Relaxed structures from a DFT study of C on O's site in LiTaO3 (R3c)

They can include metastable forms and reference structures, such as a clean host or a free molecule. Learned potentials proposed many of the starting structures, and made any amorphous part.

A periodic cell (CLi16O47Ta16, charge -2), relaxed in r2SCAN:
80
Lattice="5.1374 -8.8982 0 -5.1374 -8.8982 0 -5.1374 -2.9661 -9.201" pbc="T T T"
Li -5.131 -11.859 -9.188
Li -7.639 -7.414 -9.187
Li -2.593 -7.43 -9.16
Li 0.008 -11.92 -9.089
Ta -5.14 -14.846 -8.477
Ta -7.704 -10.382 -8.485
Ta -2.553 -10.397 -8.476
Ta -5.123 -5.952 -8.503
O -4.194 -19.507 -7.553
O -1.57 -11.768 -7.596
O -4.456 -4.436 -7.607
O -4.146 -16.167 -7.505
O -6.785 -15.025 -7.521
O -1.648 -15.048 -7.54
O -4.484 -13.307 -7.518
O -6.693 -11.706 -7.518
O -4.203 -10.592 -7.508
O -7.049 -8.849 -7.521
O -1.918 -8.838 -7.534
O -4.123 -7.269 -7.521
Li -2.53 -13.373 -6.875
Li 0.01 -8.966 -6.875
Li -5.118 -8.886 -6.885
Li -2.631 -4.437 -6.871
Ta -2.568 -16.309 -6.178
Ta -5.139 -11.88 -6.178
Ta -2.539 -7.427 -6.166
Ta -0.044 -11.81 -6.141
C -0.733 -10.283 -5.26
O -3.514 -17.59 -5.17
O -3.211 -14.764 -5.24
O -6.116 -13.203 -5.209
O -1.016 -13.248 -5.219
O -3.507 -12.067 -5.204
O -5.782 -10.334 -5.22
O -3.581 -8.725 -5.209
O -6.044 -7.609 -5.218
O -0.92 -7.503 -5.192
O -3.226 -5.89 -5.225
O -3.445 -3.196 -5.228
Li 2.516 -10.4 -4.564
Li -5.13 -5.925 -4.606
Li -2.655 -10.374 -4.505
Li 0.043 -5.954 -4.502
Ta -0.082 -9.028 -3.986
Ta -2.549 -13.337 -3.89
Ta -5.151 -8.899 -3.881
Ta -2.581 -4.433 -3.902
O -1.64 -17.982 -2.907
O -1.574 -14.676 -2.9
O -4.203 -13.524 -2.93
O 0.913 -13.546 -2.919
O -1.924 -11.821 -2.899
O -4.139 -10.217 -2.923
O 1.028 -10.22 -2.877
O -4.488 -7.364 -2.919
O 0.651 -7.283 -2.936
O -1.594 -5.751 -2.9
O -1.915 -2.912 -2.926
O -1.666 -9.069 -2.83
Li 0.003 -11.841 -2.324
Li -2.55 -7.401 -2.258
Li 2.506 -7.42 -2.295
Li -0.005 -2.996 -2.218
Ta -0.001 -14.838 -1.585
Ta -2.556 -10.366 -1.578
Ta 2.557 -10.388 -1.588
Ta 0.032 -5.992 -1.636
O -0.617 -4.396 -0.662
O -0.981 -16.154 -0.608
O -0.64 -13.303 -0.616
O -3.551 -11.72 -0.64
O 1.579 -11.713 -0.598
O -0.914 -10.587 -0.599
O -3.225 -8.852 -0.608
O 1.924 -8.844 -0.621
O -1 -7.262 -0.612
O -3.485 -6.127 -0.619
O 1.659 -6.147 -0.603
O -0.919 -1.695 -0.644

A periodic cell (CLi16O47Ta16), relaxed in r2SCAN:
80
Lattice="5.1374 -8.8982 0 -5.1374 -8.8982 0 -5.1374 -2.9661 -9.201" pbc="T T T"
Li -5.164 -11.86 -9.158
Li -2.529 -16.305 -9.103
Li 0.035 -11.826 -9.091
Ta -2.624 -10.424 -8.554
Ta -7.672 -10.366 -8.495
Ta -5.115 -14.818 -8.443
Ta -5.152 -5.842 -8.431
O -2.049 -8.782 -7.753
O -4.204 -19.484 -7.611
O -1.59 -11.711 -7.58
O -4.131 -16.163 -7.469
O -1.641 -15.021 -7.492
O -4.465 -13.288 -7.492
O -6.701 -11.697 -7.513
O -4.243 -10.581 -7.54
O -7.068 -8.837 -7.483
O -4.197 -7.27 -7.469
O -4.527 -4.357 -7.471
Li -5.198 -17.81 -7.387
O -6.711 -15.06 -7.392
Li -2.524 -13.337 -6.826
Li -5.194 -8.928 -6.849
Li -2.62 -4.388 -6.844
Ta -2.679 -7.483 -6.3
Ta -5.133 -11.851 -6.17
Ta -0.096 -11.596 -6.15
Ta -2.579 -16.322 -6.122
C -0.75 -9.865 -5.484
O -0.993 -8.436 -5.505
O -3.202 -14.735 -5.217
O -6.145 -13.166 -5.213
O -1.038 -13.065 -5.174
O -3.525 -12.029 -5.176
O -5.792 -10.311 -5.219
O -3.619 -8.764 -5.222
O -6.037 -7.572 -5.184
O -3.114 -5.961 -5.204
O -3.53 -3.141 -5.193
O -3.441 -17.577 -5.025
Li -0.003 -14.754 -4.612
Li -7.667 -10.399 -4.601
Li -2.667 -10.383 -4.476
Li -5.026 -14.656 -4.427
Ta -2.528 -13.314 -3.883
Ta -5.151 -8.882 -3.868
Ta -2.606 -4.409 -3.918
Ta 0.074 -9.001 -3.742
O 0.564 -7.275 -3.046
O -1.655 -18.011 -2.893
O -1.563 -14.648 -2.901
O 0.906 -13.556 -2.941
O -4.221 -13.511 -2.922
O -1.923 -11.794 -2.869
O 0.989 -10.365 -2.851
O -4.127 -10.197 -2.886
O -4.472 -7.367 -2.905
O -1.593 -5.741 -2.927
O -1.899 -2.92 -2.899
O -1.609 -9.092 -2.829
Li -2.545 -7.406 -2.274
Li 2.511 -7.365 -2.333
Li 0.023 -2.963 -2.264
Li -0.033 -11.94 -2.213
Ta 0.021 -14.846 -1.588
Ta 2.613 -10.427 -1.559
Ta -0.045 -5.875 -1.609
Ta -2.574 -10.379 -1.538
O 1.882 -8.867 -0.674
O 1.628 -6.195 -0.738
O -0.982 -16.149 -0.615
O -0.596 -13.295 -0.601
O -0.926 -10.6 -0.55
O -3.207 -8.833 -0.614
O -1.003 -7.24 -0.627
O -3.479 -6.102 -0.604
O -0.637 -4.371 -0.606
O -0.886 -1.661 -0.594
O -3.549 -11.707 -0.55
O 1.619 -11.706 -0.545
Li -2.561 -13.436 -0.142

A periodic cell (CLi16O47Ta16, atomic moments summing to 1.2 μB), relaxed in r2SCAN:
80
Lattice="5.1374 -8.8982 0 -5.1374 -8.8982 0 -5.1374 -2.9661 -9.201" pbc="T T T"
Li -2.576 -16.32 -9.172
Li -5.132 -11.866 -9.155
Li -2.557 -7.418 -9.163
Ta -5.136 -14.83 -8.484
Ta -7.706 -10.385 -8.482
Ta -2.554 -10.396 -8.465
Ta -5.149 -5.993 -8.507
O -1.558 -11.761 -7.556
O -4.404 -4.438 -7.646
O -4.204 -19.517 -7.543
O -4.129 -16.153 -7.522
O -6.78 -15.057 -7.52
O -1.639 -15.029 -7.515
O -4.496 -13.302 -7.518
O -6.692 -11.707 -7.524
O -4.202 -10.59 -7.506
O -7.064 -8.851 -7.514
O -1.893 -8.877 -7.483
O -4.131 -7.276 -7.519
Li -5.088 -17.798 -6.936
Li -7.661 -13.374 -6.896
Li -2.594 -13.369 -6.866
Li -5.137 -8.908 -6.866
Ta 0.034 -12.025 -6.263
Ta -2.581 -16.319 -6.171
Ta -5.143 -11.864 -6.18
Ta -2.558 -7.426 -6.165
C -0.602 -10.324 -5.255
O -3.58 -17.61 -5.195
O -3.213 -14.766 -5.226
O -6.134 -13.194 -5.218
O -0.994 -13.235 -5.227
O -3.493 -12.067 -5.218
O -5.791 -10.333 -5.219
O -3.581 -8.738 -5.212
O -6.066 -7.614 -5.209
O -0.934 -7.559 -5.17
O -3.225 -5.886 -5.227
O -3.483 -3.196 -5.242
Li 2.514 -10.385 -4.587
Li 0.021 -5.91 -4.556
Li 0.005 -14.85 -4.54
Li -2.71 -10.388 -4.474
Ta -2.58 -13.341 -3.876
Ta -5.159 -8.891 -3.882
Ta -2.567 -4.46 -3.883
Ta -0.036 -8.848 -3.815
O -1.912 -11.785 -2.953
O -1.652 -17.993 -2.907
O -1.573 -14.654 -2.904
O 0.921 -13.552 -2.92
O -4.212 -13.507 -2.91
O -4.134 -10.213 -2.924
O 0.98 -10.188 -2.893
O -1.662 -9.058 -2.868
O -4.501 -7.361 -2.923
O 0.72 -7.262 -2.933
O -1.564 -5.766 -2.91
O -1.949 -2.906 -2.937
Li 0 -11.858 -2.295
Li 2.588 -7.403 -2.252
Li -0.018 -2.959 -2.276
Li -2.587 -7.394 -2.246
Ta -0.001 -14.828 -1.58
Ta -2.579 -10.399 -1.565
Ta 2.567 -10.381 -1.577
Ta 0.026 -5.952 -1.584
O -0.998 -16.151 -0.616
O -0.643 -13.298 -0.618
O -3.562 -11.745 -0.649
O 1.566 -11.707 -0.617
O -0.928 -10.587 -0.607
O -3.211 -8.856 -0.623
O 1.925 -8.846 -0.616
O -0.988 -7.259 -0.622
O -3.487 -6.138 -0.619
O 1.65 -6.127 -0.579
O -0.656 -4.398 -0.641
O -0.922 -1.702 -0.635
Li -5.131 -8.922 -0.014

A periodic cell (CLi16O47Ta16, charge +2), relaxed in r2SCAN:
80
Lattice="5.1374 -8.8982 0 -5.1374 -8.8982 0 -5.1374 -2.9661 -9.201" pbc="T T T"
Li -5.124 -11.889 -9.133
Li -2.522 -7.459 -9.106
Ta -5.168 -14.803 -8.469
Ta -7.636 -10.403 -8.538
Ta -2.625 -10.373 -8.455
Ta -5.1 -5.984 -8.515
Li -5.143 -17.832 -7.822
O -4.199 -19.562 -7.722
O -7.061 -8.836 -7.57
O -4.169 -16.181 -7.508
O -6.776 -15.056 -7.462
O -1.652 -14.986 -7.456
O -4.484 -13.297 -7.509
O -6.693 -11.726 -7.524
O -4.244 -10.575 -7.487
O -1.935 -8.82 -7.506
O -4.17 -7.248 -7.452
O -4.413 -4.428 -7.547
O -1.557 -11.575 -7.364
Li -2.578 -13.23 -6.83
Li -5.161 -8.916 -6.829
Li -2.51 -4.495 -6.842
Ta -2.545 -16.223 -6.34
Ta 0.118 -11.952 -6.324
Ta -5.166 -11.884 -6.168
Ta -2.555 -7.457 -6.129
O -3.769 -17.963 -5.412
C 0.386 -9.914 -5.332
O -3.212 -14.817 -5.207
O -6.147 -13.203 -5.194
O -0.984 -13.077 -5.199
O -3.503 -12.089 -5.221
O -5.797 -10.364 -5.189
O -3.617 -8.752 -5.193
O -6.188 -7.708 -5.202
O -3.217 -5.901 -5.188
O -3.455 -3.186 -5.205
O -0.965 -7.664 -5.079
Li -5.115 -14.829 -4.585
Li -0.022 -14.833 -4.577
Li -2.839 -10.415 -4.426
Li -2.448 -1.646 -4.431
Ta -2.57 -13.338 -3.893
Ta -5.196 -8.909 -3.863
Ta -2.58 -4.496 -3.86
Ta -0.127 -8.79 -3.615
O -1.702 -18.027 -2.901
O -1.569 -14.655 -2.926
O -4.209 -13.502 -2.891
O 0.91 -13.543 -2.905
O -1.93 -11.777 -2.945
O -4.19 -10.246 -2.888
O -1.801 -9.098 -2.9
O -4.544 -7.372 -2.931
O 0.783 -7.259 -2.912
O -1.549 -5.783 -2.888
O -1.975 -2.915 -2.895
O 0.911 -10.169 -2.796
Li -0.061 -2.969 -2.366
Li -2.52 -16.299 -2.263
Li -0.021 -11.871 -2.261
Li -2.657 -7.395 -2.238
Ta -0.021 -14.827 -1.61
Ta -2.615 -10.436 -1.552
Ta 0.04 -5.897 -1.579
Ta 2.561 -10.399 -1.526
O -3.189 -8.868 -0.659
O -0.957 -7.285 -0.664
O -1.006 -16.111 -0.567
O -0.633 -13.327 -0.567
O -3.57 -11.778 -0.579
O 1.558 -11.715 -0.581
O -0.956 -10.61 -0.592
O -3.5 -6.16 -0.649
O 1.644 -6.102 -0.559
O -0.671 -4.395 -0.584
O -0.929 -1.679 -0.567
O 1.947 -8.848 -0.546
Li -5.081 -8.844 -0.076
Li -2.602 -4.493 -0.139

A periodic cell (CLi16O47Ta16, charge +4), relaxed in r2SCAN:
80
Lattice="5.1374 -8.8982 0 -5.1374 -8.8982 0 -5.1374 -2.9661 -9.201" pbc="T T T"
Li -5.054 -11.922 -9.135
Li -2.543 -7.458 -9.124
Ta -7.504 -10.341 -8.598
Ta -5.186 -14.787 -8.46
Ta -5.09 -5.965 -8.533
Ta -2.613 -10.387 -8.426
Li -5.227 -17.643 -8.095
O -4.121 -16.132 -7.528
O -4.527 -13.265 -7.506
O -6.768 -11.685 -7.45
O -4.237 -10.598 -7.459
O -7.027 -8.812 -7.534
O -1.953 -8.813 -7.527
O -4.163 -7.215 -7.453
O -4.429 -4.376 -7.536
O -6.771 -15.043 -7.432
O -1.633 -14.896 -7.446
O -1.543 -11.571 -7.274
O -4.152 -19.209 -7.247
Li -2.673 -13.22 -6.865
Li -5.124 -8.904 -6.815
Li -2.517 -4.481 -6.818
Ta -2.499 -16.16 -6.354
Ta 0.01 -12.156 -6.216
Ta -5.194 -11.878 -6.148
Ta -2.565 -7.467 -6.139
C 0.72 -9.985 -6.017
O -3.752 -17.932 -5.426
O -3.254 -14.866 -5.153
O -6.166 -13.207 -5.171
O -3.52 -12.138 -5.192
O -5.806 -10.362 -5.152
O -3.615 -8.754 -5.192
O -6.155 -7.665 -5.196
O -3.199 -5.931 -5.154
O -3.513 -3.231 -5.17
O -1.004 -13.259 -5.132
O -0.926 -7.734 -5.13
Li -5.179 -14.844 -4.759
Li -5.122 -6.027 -4.542
Li -2.876 -10.435 -4.442
Li -2.5 -1.672 -4.392
Ta -5.218 -8.897 -3.876
Ta -2.625 -13.369 -3.844
Ta -2.57 -4.516 -3.836
Ta -0.018 -8.771 -3.706
O 0.974 -10.216 -2.953
O -1.689 -18.01 -2.876
O 0.912 -13.564 -2.856
O -1.962 -11.802 -2.936
O -4.156 -10.177 -2.86
O -1.658 -9.119 -2.895
O -4.545 -7.367 -2.901
O -1.958 -2.939 -2.889
O -1.629 -14.676 -2.841
O -4.259 -13.514 -2.844
O 0.721 -7.355 -2.833
O -1.571 -5.817 -2.834
Li -5.194 -11.78 -2.398
Li -2.647 -7.429 -2.38
Li -0.007 -11.853 -2.272
Li 2.6 -7.436 -2.158
Ta -0.046 -14.829 -1.622
Ta 0.029 -5.829 -1.556
Ta -2.592 -10.394 -1.546
Ta 2.544 -10.416 -1.547
O -3.569 -11.744 -0.582
O 1.521 -11.7 -0.608
O -0.94 -10.595 -0.601
O -3.208 -8.853 -0.561
O -0.923 -7.297 -0.595
O 1.616 -6.134 -0.551
O -0.928 -1.717 -0.61
O -0.99 -16.125 -0.51
O -0.636 -13.357 -0.508
Li -5.153 -8.906 -0.472
O 1.971 -8.863 -0.543
O -3.568 -6.191 -0.511
O -0.715 -4.418 -0.516
Li 2.45 -13.353 -0.135

A periodic cell (CLi16O47Ta16, charge -1, atomic moments summing to 0.6 μB), relaxed in r2SCAN:
80
Lattice="5.1374 -8.8982 0 -5.1374 -8.8982 0 -5.1374 -2.9661 -9.201" pbc="T T T"
Li -5.137 -11.866 -9.179
Li -7.663 -7.415 -9.181
Li -2.576 -7.423 -9.164
Li -5.125 -3.006 -9.125
Ta -5.135 -14.843 -8.479
Ta -7.702 -10.38 -8.485
Ta -2.56 -10.399 -8.48
Ta -5.127 -5.963 -8.502
O -4.2 -19.508 -7.562
O -1.567 -11.765 -7.582
O -4.459 -4.417 -7.612
O -4.132 -16.159 -7.506
O -6.781 -15.045 -7.52
O -1.637 -15.035 -7.54
O -4.49 -13.305 -7.517
O -6.695 -11.704 -7.517
O -4.202 -10.593 -7.51
O -1.901 -8.87 -7.503
O -7.053 -8.846 -7.517
O -4.121 -7.273 -7.526
Li -5.076 -17.842 -6.898
Li -2.555 -13.374 -6.871
Li -5.126 -8.896 -6.878
Li -2.601 -4.45 -6.888
Ta -2.558 -16.309 -6.172
Ta -5.14 -11.876 -6.18
Ta -0.021 -11.889 -6.189
Ta -2.552 -7.429 -6.169
C -0.719 -10.277 -5.27
O -3.508 -17.576 -5.154
O -3.205 -14.759 -5.237
O -1.001 -13.251 -5.216
O -6.134 -13.195 -5.212
O -3.506 -12.074 -5.206
O -5.781 -10.333 -5.22
O -3.575 -8.734 -5.208
O -6.033 -7.608 -5.219
O -0.925 -7.552 -5.192
O -3.22 -5.888 -5.228
O -3.489 -3.192 -5.226
Li 2.525 -10.392 -4.583
Li -5.127 -5.937 -4.588
Li -2.667 -10.391 -4.487
Li 0.039 -5.945 -4.53
Ta -2.556 -13.34 -3.885
Ta -5.154 -8.898 -3.882
Ta -0.057 -8.947 -3.895
Ta -2.579 -4.451 -3.89
O -1.654 -17.993 -2.916
O -1.575 -14.668 -2.895
O 0.915 -13.551 -2.917
O -4.203 -13.523 -2.921
O -1.915 -11.803 -2.919
O -4.133 -10.211 -2.92
O 0.985 -10.23 -2.917
O -4.495 -7.365 -2.918
O 0.655 -7.281 -2.949
O -1.586 -5.756 -2.902
O -1.937 -2.909 -2.937
O -1.657 -9.046 -2.814
Li -0.007 -11.865 -2.292
Li 2.529 -7.416 -2.3
Li -2.569 -7.394 -2.245
Li -0.006 -2.985 -2.241
Ta -0.001 -14.839 -1.581
Ta -2.562 -10.37 -1.57
Ta 2.568 -10.39 -1.585
Ta 0.027 -5.968 -1.612
O -0.628 -4.391 -0.658
O -0.991 -16.157 -0.61
O -0.638 -13.305 -0.612
O -3.559 -11.72 -0.638
O 1.572 -11.707 -0.612
O -0.921 -10.592 -0.598
O -3.218 -8.851 -0.607
O 1.915 -8.846 -0.637
O -0.99 -7.253 -0.613
O -3.485 -6.131 -0.62
O 1.657 -6.14 -0.599
O -0.926 -1.696 -0.645

A periodic cell (CLi16O47Ta16, charge +1, atomic moments summing to 0.6 μB), relaxed in r2SCAN:
80
Lattice="5.1374 -8.8982 0 -5.1374 -8.8982 0 -5.1374 -2.9661 -9.201" pbc="T T T"
Li -5.115 -11.892 -9.153
Li -2.555 -7.443 -9.103
Ta -7.617 -10.408 -8.557
Ta -5.173 -14.811 -8.463
Ta -2.622 -10.376 -8.454
Ta -5.131 -5.96 -8.466
O -4.18 -19.6 -7.765
Li -5.149 -17.876 -7.728
O -7.055 -8.862 -7.551
O -4.182 -16.189 -7.516
O -1.678 -15.056 -7.462
O -6.79 -15.042 -7.466
O -4.479 -13.305 -7.508
O -6.683 -11.733 -7.533
O -4.244 -10.574 -7.488
O -1.943 -8.821 -7.5
O -4.17 -7.246 -7.454
O -4.46 -4.417 -7.522
O -1.569 -11.594 -7.385
Li -2.556 -13.275 -6.847
Li -5.152 -8.904 -6.837
Li -2.562 -4.473 -6.836
Ta -2.602 -16.308 -6.277
Ta 0.113 -11.842 -6.274
Ta -5.165 -11.89 -6.162
Ta -2.55 -7.448 -6.123
O -3.736 -17.893 -5.376
C 0.329 -9.887 -5.43
O -3.401 -3.249 -5.253
O -3.2 -14.82 -5.209
O -6.12 -13.219 -5.189
O -0.986 -13.04 -5.18
O -3.502 -12.078 -5.215
O -5.806 -10.37 -5.187
O -3.616 -8.754 -5.194
O -6.178 -7.7 -5.191
O -3.242 -5.914 -5.173
O -0.984 -7.579 -5.061
Li -0.031 -14.823 -4.601
Li 0.021 -5.922 -4.557
Li -2.523 -1.613 -4.477
Li -2.82 -10.405 -4.43
Ta -2.553 -13.344 -3.904
Ta -5.195 -8.91 -3.862
Ta -2.586 -4.485 -3.877
Ta -0.099 -8.817 -3.683
O -1.69 -18.014 -2.888
O -1.556 -14.661 -2.931
O -4.203 -13.505 -2.899
O 0.913 -13.536 -2.9
O -1.931 -11.798 -2.927
O -4.189 -10.254 -2.894
O -1.771 -9.142 -2.949
O -4.531 -7.382 -2.915
O 0.772 -7.272 -2.925
O -1.549 -5.773 -2.889
O -1.977 -2.906 -2.903
O 0.928 -10.165 -2.779
Li -2.534 -16.299 -2.251
Li -0.011 -11.858 -2.257
Li -2.622 -7.414 -2.274
Li -0.064 -2.973 -2.321
Ta -0.008 -14.826 -1.601
Ta -2.613 -10.45 -1.56
Ta 0.043 -5.889 -1.596
Ta 2.557 -10.401 -1.535
O -3.168 -8.854 -0.702
O -0.949 -7.29 -0.674
O -0.994 -16.108 -0.559
O -0.644 -13.326 -0.571
O -3.582 -11.752 -0.567
O 1.558 -11.714 -0.575
O -0.951 -10.613 -0.597
O 1.95 -8.844 -0.552
O -3.487 -6.137 -0.641
O 1.649 -6.106 -0.571
O -0.656 -4.396 -0.592
O -0.934 -1.683 -0.564
Li -5.074 -8.864 -0.054
Li -2.581 -4.468 -0.086

A periodic cell (CLi16O47Ta16, charge +3, atomic moments summing to 0.7 μB), relaxed in r2SCAN:
80
Lattice="5.1374 -8.8982 0 -5.1374 -8.8982 0 -5.1374 -2.9661 -9.201" pbc="T T T"
Li -5.077 -11.899 -9.136
Li -2.564 -7.463 -9.13
Ta -7.563 -10.349 -8.557
Ta -5.185 -14.787 -8.459
Ta -5.108 -5.947 -8.505
Ta -2.608 -10.406 -8.429
Li -5.24 -17.657 -8.033
O -4.133 -16.131 -7.517
O -4.51 -13.276 -7.5
O -4.241 -10.603 -7.469
O -7.029 -8.822 -7.53
O -1.975 -8.82 -7.532
O -4.164 -7.214 -7.456
O -4.438 -4.366 -7.54
O -6.781 -15.038 -7.446
O -1.643 -14.952 -7.437
O -6.759 -11.693 -7.449
O -4.209 -19.187 -7.296
O -1.551 -11.603 -7.326
Li -2.635 -13.242 -6.861
Li -5.121 -8.905 -6.836
Li -2.531 -4.479 -6.81
Ta -2.532 -16.219 -6.312
Ta 0.063 -12.048 -6.216
Ta -5.185 -11.883 -6.144
Ta -2.564 -7.462 -6.139
C 0.623 -9.921 -6.007
O -3.666 -17.937 -5.393
O -3.229 -14.852 -5.153
O -6.136 -13.224 -5.165
O -3.514 -12.12 -5.185
O -5.798 -10.365 -5.152
O -3.608 -8.758 -5.191
O -6.142 -7.659 -5.187
O -3.452 -3.292 -5.191
O -0.986 -13.154 -5.113
O -0.928 -7.669 -5.134
O -3.211 -5.946 -5.143
Li -5.155 -14.839 -4.697
Li -5.135 -5.99 -4.562
Li -2.861 -10.426 -4.431
Li -2.527 -1.653 -4.443
Ta -5.212 -8.893 -3.874
Ta -2.604 -13.361 -3.85
Ta -0.006 -8.798 -3.781
Ta -2.569 -4.512 -3.84
O 0.969 -10.235 -2.958
O -1.685 -18.005 -2.872
O -1.605 -14.674 -2.863
O 0.921 -13.559 -2.853
O -1.968 -11.809 -2.899
O -4.157 -10.183 -2.861
O -1.649 -9.149 -2.941
O -4.53 -7.375 -2.893
O 0.705 -7.382 -2.863
O -1.948 -2.936 -2.895
O -4.246 -13.535 -2.848
O -1.564 -5.828 -2.843
Li -5.185 -11.804 -2.363
Li -2.619 -7.439 -2.382
Li -0.013 -11.857 -2.27
Li 2.586 -7.428 -2.165
Ta -0.031 -14.831 -1.613
Ta 2.53 -10.418 -1.565
Ta 0.014 -5.856 -1.553
Ta -2.593 -10.394 -1.547
O -3.58 -11.728 -0.581
O 1.516 -11.706 -0.611
O -0.943 -10.583 -0.594
O 1.952 -8.867 -0.563
O -3.221 -8.846 -0.57
O -0.963 -7.289 -0.577
O 1.618 -6.154 -0.573
O -0.95 -1.723 -0.603
O -0.993 -16.129 -0.526
O -0.643 -13.359 -0.508
O -3.555 -6.167 -0.528
O -0.691 -4.419 -0.526
Li -5.169 -8.917 -0.421
Li 2.477 -13.347 -0.111

A periodic cell (CLi16O47Ta16, charge +3, atomic moments summing to 0.7 μB), relaxed in r2SCAN:
80
Lattice="5.1374 -8.8982 0 -5.1374 -8.8982 0 -5.1374 -2.9661 -9.201" pbc="T T T"
Li -2.638 -16.296 -9.107
Li -5.254 -11.908 -9.102
Ta -2.797 -10.37 -8.724
Ta -5.119 -14.821 -8.469
Ta -7.675 -10.347 -8.473
Ta -5.152 -5.955 -8.451
O -4.19 -19.509 -7.518
O -4.085 -16.129 -7.52
O -6.765 -15.204 -7.491
O -4.538 -13.299 -7.476
O -6.712 -11.705 -7.522
O -4.266 -10.556 -7.51
O -7.062 -8.835 -7.466
O -4.093 -7.256 -7.492
O -4.463 -4.395 -7.485
O -1.622 -15.004 -7.425
O -1.705 -11.52 -7.315
O -1.769 -9.291 -7.124
Li -7.563 -13.409 -6.989
Li -4.922 -17.755 -6.931
Li -2.639 -13.347 -6.767
Li -5.142 -8.881 -6.823
C -1.49 -10.443 -6.413
Ta -2.567 -16.289 -6.152
Ta 0.148 -11.961 -6.232
Ta -5.177 -11.82 -6.155
Ta -2.6 -7.372 -6.077
O -3.688 -17.647 -5.237
O -3.215 -14.765 -5.179
O -6.215 -13.166 -5.224
O -0.998 -13.076 -5.181
O -3.56 -12.079 -5.17
O -5.82 -10.309 -5.18
O -3.622 -8.716 -5.179
O -3.239 -5.867 -5.163
O -6.111 -7.603 -5.132
O -0.948 -7.633 -5.115
O -3.509 -3.058 -5.085
Li -5.149 -14.724 -4.7
Li -2.586 -19.182 -4.579
Li -0.056 -14.803 -4.485
Li -2.718 -10.38 -4.462
Ta -2.577 -13.304 -3.852
Ta -5.153 -8.881 -3.844
Ta -2.568 -4.415 -3.838
Ta 0.082 -8.718 -3.745
O -1.674 -18.005 -2.868
O -1.544 -14.617 -2.912
O -4.218 -13.521 -2.856
O 0.941 -13.542 -2.873
O -1.932 -11.772 -2.908
O -4.135 -10.194 -2.89
O 0.986 -10.197 -2.927
O -1.608 -9.117 -2.944
O -4.529 -7.361 -2.858
O -1.55 -5.769 -2.893
O 0.766 -7.313 -2.779
O -1.882 -2.927 -2.834
Li -2.43 -16.264 -2.501
Li -5.072 -11.803 -2.284
Li -0.019 -11.844 -2.26
Li -2.611 -7.429 -2.258
Ta 2.587 -10.432 -1.587
Ta -2.563 -10.35 -1.565
Ta -0.082 -5.818 -1.564
Ta -0.001 -14.8 -1.541
O -3.175 -8.786 -0.653
O -1.076 -16.117 -0.577
O -0.666 -13.286 -0.596
O 1.539 -11.697 -0.609
O -3.628 -11.636 -0.594
O -0.963 -10.595 -0.552
O 1.84 -8.866 -0.57
O -0.965 -7.213 -0.594
O -3.504 -6.111 -0.571
O -0.714 -4.349 -0.554
O 1.624 -5.96 -0.506
O -0.978 -1.632 -0.51
Li -5.09 -8.835 -0.15
Li -2.553 -13.156 -0.058

A periodic cell (CLi16O47Ta16, charge +2), relaxed in r2SCAN:
80
Lattice="5.1374 -8.8982 0 -5.1374 -8.8982 0 -5.1374 -2.9661 -9.201" pbc="T T T"
Li -5.157 -11.88 -9.193
Li -7.657 -16.262 -9.146
Li -2.585 -16.342 -9.15
Ta -5.127 -14.832 -8.475
Ta -7.749 -10.386 -8.504
Ta -2.655 -10.307 -8.521
Ta -5.118 -6.03 -8.534
O -4.32 -19.546 -7.618
O -1.756 -11.793 -7.564
O -4.114 -16.134 -7.499
O -6.761 -15.109 -7.496
O -1.588 -15.016 -7.497
O -4.579 -13.279 -7.492
O -6.766 -11.684 -7.51
O -4.271 -10.552 -7.524
O -7.108 -8.855 -7.521
O -1.902 -8.905 -7.46
O -4.111 -7.31 -7.512
O -4.276 -4.543 -7.521
Li -5.119 -17.75 -7.042
Li -7.565 -13.429 -6.951
Li -2.747 -13.44 -6.854
Li -5.167 -8.889 -6.849
Ta -0.195 -12.134 -6.611
Ta -2.541 -16.314 -6.182
Ta -5.185 -11.8 -6.189
Ta -2.576 -7.432 -6.156
O -3.226 -14.757 -5.256
O -1.055 -13.173 -5.276
O -3.523 -17.593 -5.156
O -6.298 -13.086 -5.233
O -3.564 -12.064 -5.204
O -5.808 -10.279 -5.216
O -3.572 -8.745 -5.19
O -0.914 -7.742 -5.2
O -6.043 -7.59 -5.201
O -3.194 -5.847 -5.215
C 0.287 -10.781 -5.051
O 1.283 -11.623 -5.022
Li -5.135 -14.822 -4.708
Li 0.003 -14.789 -4.57
Li -2.445 -19.161 -4.393
Li -2.769 -10.399 -4.428
Ta -2.614 -13.362 -3.889
Ta -5.134 -8.864 -3.87
Ta 0.069 -8.872 -3.804
Ta -2.536 -4.504 -3.799
O 0.892 -13.52 -2.957
O -1.924 -11.817 -2.971
O -1.629 -9.197 -3.013
O -1.62 -18.017 -2.876
O -1.58 -14.655 -2.934
O -4.262 -13.558 -2.936
O -4.14 -10.209 -2.913
O -4.491 -7.353 -2.888
O 0.73 -7.342 -2.854
O -1.589 -5.811 -2.898
O -1.949 -2.921 -2.891
O 1.003 -10.152 -2.705
Li -2.502 -16.335 -2.301
Li -5.143 -11.843 -2.323
Li -0.001 -11.848 -2.25
Li -2.588 -7.494 -2.263
Ta -0.02 -14.792 -1.593
Ta -2.549 -10.428 -1.593
Ta 0.017 -5.952 -1.576
Ta 2.58 -10.383 -1.499
O -3.549 -11.753 -0.651
O -3.169 -8.838 -0.7
O -1.046 -16.105 -0.63
O -0.642 -13.264 -0.63
O -0.925 -10.596 -0.605
O 1.932 -8.818 -0.596
O -1.013 -7.246 -0.619
O -3.524 -6.119 -0.611
O 1.641 -6.059 -0.568
O -0.664 -4.415 -0.621
O -0.868 -1.673 -0.573
O 1.612 -11.711 -0.533
Li -5.105 -8.832 -0.465
